Relaxed structures: YInCl6

The Y and In atoms of YInCl6 were arranged in different patterns on the sites that they share. All patterns used one cell of 16 atoms with 4 of these sites, and the atoms and the lattice relaxed.

YInCl6 (C2), relaxed in r2SCAN+D3(BJ) (VASP):
{"group": "C2", "cell": {"a": 6.621, "b": 11.445, "c": 6.318, "beta": 110.3}, "sites": [["Cl", "4c", 0.2258, 0.1715, 0.2497], ["Cl", "4c", 0.2343, 0.3375, 0.7582], ["Cl", "4c", 0.2472, 0.4857, 0.2449], ["In", "2a", 0, 0.3313, 0], ["Y", "2a", 0, 0.999, 0]]}

YInCl6 (C2), relaxed in rev-vdW-DF2 (VASP):
{"group": "C2", "cell": {"a": 6.611, "b": 11.433, "c": 6.311, "beta": 110.31}, "sites": [["Cl", "4c", 0.2291, 0.1706, 0.252], ["Cl", "4c", 0.2362, 0.3366, 0.7563], ["Cl", "4c", 0.2478, 0.4875, 0.2467], ["In", "2a", 0, 0.3312, 0], ["Y", "2a", 0, 0.999, 0]]}

YInCl6 (C2), relaxed in r2SCAN+rVV10 (VASP):
{"group": "C2", "cell": {"a": 6.609, "b": 11.433, "c": 6.297, "beta": 110.32}, "sites": [["Cl", "4c", 0.2272, 0.1715, 0.2506], ["Cl", "4c", 0.2344, 0.337, 0.7572], ["Cl", "4c", 0.2468, 0.4862, 0.2457], ["In", "2a", 0, 0.3311, 0], ["Y", "2a", 0, 0.999, 0]]}

YInCl6 (C2), relaxed in vdW-DF-cx (SIESTA):
{"group": "C2", "cell": {"a": 6.596, "b": 11.414, "c": 6.356, "beta": 109.93}, "sites": [["Cl", "4c", 0.2285, 0.1695, 0.2503], ["Cl", "4c", 0.2382, 0.3374, 0.7559], ["Cl", "4c", 0.2485, 0.488, 0.2461], ["In", "2a", 0, 0.3312, 0], ["Y", "2a", 0, 0.9988, 0]]}

YInCl6 (C2/m), relaxed in rev-vdW-DF2 (VASP):
{"group": "C2/m", "cell": {"a": 12.058, "b": 11.436, "c": 6.627, "beta": 100.44}, "sites": [["Cl", "4i", 0.1227, 0, 0.3924], ["Cl", "4i", 0.1281, 0.5, 0.9061], ["Cl", "8j", 0.1218, 0.3184, 0.3746], ["Cl", "8j", 0.1232, 0.1681, 0.8565], ["In", "4h", 0, 0.162, 0.5], ["Y", "4g", 0, 0.3288, 0]]}

YInCl6 (C2/c), relaxed in r2SCAN+rVV10 (VASP):
{"group": "C2/c", "cell": {"a": 12.033, "b": 11.487, "c": 6.581, "beta": 100.42}, "sites": [["Cl", "8f", 0.1189, 0.4251, 0.1116], ["Cl", "8f", 0.125, 0.0708, 0.1192], ["Cl", "8f", 0.1254, 0.2637, 0.6476], ["In", "4e", 0, 0.4227, 0.75], ["Y", "4e", 0, 0.0917, 0.75]]}

YInCl6 (C2/c), relaxed in vdW-DF-cx (SIESTA):
{"group": "C2/c", "cell": {"a": 12.152, "b": 11.469, "c": 6.593, "beta": 100.55}, "sites": [["Cl", "8f", 0.12, 0.4234, 0.1141], ["Cl", "8f", 0.1242, 0.0704, 0.1183], ["Cl", "8f", 0.1254, 0.2607, 0.6462], ["In", "4e", 0, 0.4218, 0.75], ["Y", "4e", 0, 0.0907, 0.75]]}
